Relaxed structures: V4In2CN

Films of V4In2CN with (10-10) faces were cut to different thicknesses. Each has the bulk's composition, and bare surfaces. The in-plane lattice was held at the bulk's, and all atoms relaxed.

The (10-10) surface of V4In2CN (P-3m1), 5.2 Å film, spin-polarized, relaxed in PBEsol:
16
Lattice="2.987 0 0 0 13.3246 0 0 0 17.3098" pbc="T T F"
In 0 3.37 6.226
V 0 7.726 6.782
V 0 12.218 6.832
C 1.493 0.053 7.285
N 1.493 6.654 7.296
V 0 1.031 8.197
V 0 5.706 8.177
In 0 9.95 8.313
In 1.493 3.375 8.997
V 1.493 7.619 9.133
V 1.493 12.293 9.113
N 0 6.67 10.014
C 0 13.272 10.025
V 1.493 1.107 10.477
V 1.493 5.598 10.528
In 1.493 9.954 11.084

The (10-10) surface of V4In2CN (P-3m1), 7.8 Å film, spin-polarized, relaxed in PBEsol:
24
Lattice="2.987 0 0 0 13.3246 0 0 0 19.8957" pbc="T T F"
In 0 3.356 6.274
V 0 12.39 6.729
V 0 7.556 6.769
C 1.493 0.157 7.324
N 1.493 6.537 7.302
In 0 9.981 7.938
V 0 1.073 8.28
V 0 5.666 8.27
In 1.493 3.366 9.113
V 1.493 7.661 9.062
V 1.493 12.287 9.083
C 0 0 9.948
N 0 6.662 9.948
V 1.493 1.037 10.813
V 1.493 5.664 10.833
In 1.493 9.959 10.783
V 0 7.658 11.626
V 0 12.252 11.615
In 0 3.343 11.958
N 1.493 6.788 12.593
C 1.493 13.167 12.572
V 0 5.769 13.127
V 0 0.934 13.167
In 0 9.969 13.621

The (10-10) surface of V4In2CN (P-3m1), 10.3 Å film, spin-polarized, relaxed in PBEsol:
32
Lattice="2.987 0 0 0 13.3246 0 0 0 22.4816" pbc="T T F"
In 0 3.355 6.203
V 0 12.392 6.727
V 0 7.545 6.807
C 1.493 0.153 7.312
N 1.493 6.535 7.346
In 0 9.983 7.904
V 0 1.061 8.282
V 0 5.648 8.298
In 1.493 3.35 8.998
V 1.493 7.653 9.104
V 1.493 12.302 9.086
C 0 0.006 9.972
N 0 6.641 9.97
In 1.493 9.979 10.705
V 1.493 1.055 10.82
V 1.493 5.635 10.846
V 0 7.69 11.635
V 0 12.27 11.662
In 0 3.346 11.776
N 1.493 6.684 12.511
C 1.493 13.319 12.51
V 0 1.023 13.395
V 0 5.672 13.378
In 0 9.974 13.483
V 1.493 7.677 14.183
V 1.493 12.263 14.199
In 1.493 3.341 14.577
N 0 6.789 15.136
C 0 13.171 15.169
V 1.493 5.78 15.674
V 1.493 0.932 15.755
In 1.493 9.97 16.279

The (10-10) surface of V4In2CN (P-3m1), 12.9 Å film, spin-polarized, relaxed in PBEsol:
40
Lattice="2.987 0 0 0 13.3246 0 0 0 25.0675" pbc="T T F"
In 0 3.374 6.155
V 0 12.383 6.731
V 0 7.539 6.814
C 1.493 0.141 7.317
N 1.493 6.539 7.371
In 0 9.974 7.902
V 0 1.048 8.286
V 0 5.656 8.319
In 1.493 3.345 8.937
V 1.493 7.649 9.135
V 1.493 12.296 9.1
C 0 0.002 9.977
N 0 6.639 10.002
In 1.493 9.978 10.688
V 1.493 1.052 10.824
V 1.493 5.623 10.868
In 0 3.34 11.673
V 0 7.679 11.676
V 0 12.277 11.672
C 1.493 0 12.534
N 1.493 6.662 12.534
V 0 1.048 13.395
V 0 5.646 13.391
In 0 9.985 13.395
V 1.493 7.702 14.199
V 1.493 12.272 14.243
In 1.493 3.347 14.38
N 0 6.685 15.065
C 0 13.322 15.091
V 1.493 5.675 15.933
V 1.493 1.029 15.967
In 1.493 9.979 16.13
V 0 7.668 16.748
V 0 12.276 16.781
In 0 3.35 17.166
N 1.493 6.785 17.697
C 1.493 13.184 17.751
V 0 0.942 18.337
V 0 5.786 18.254
In 0 9.951 18.912
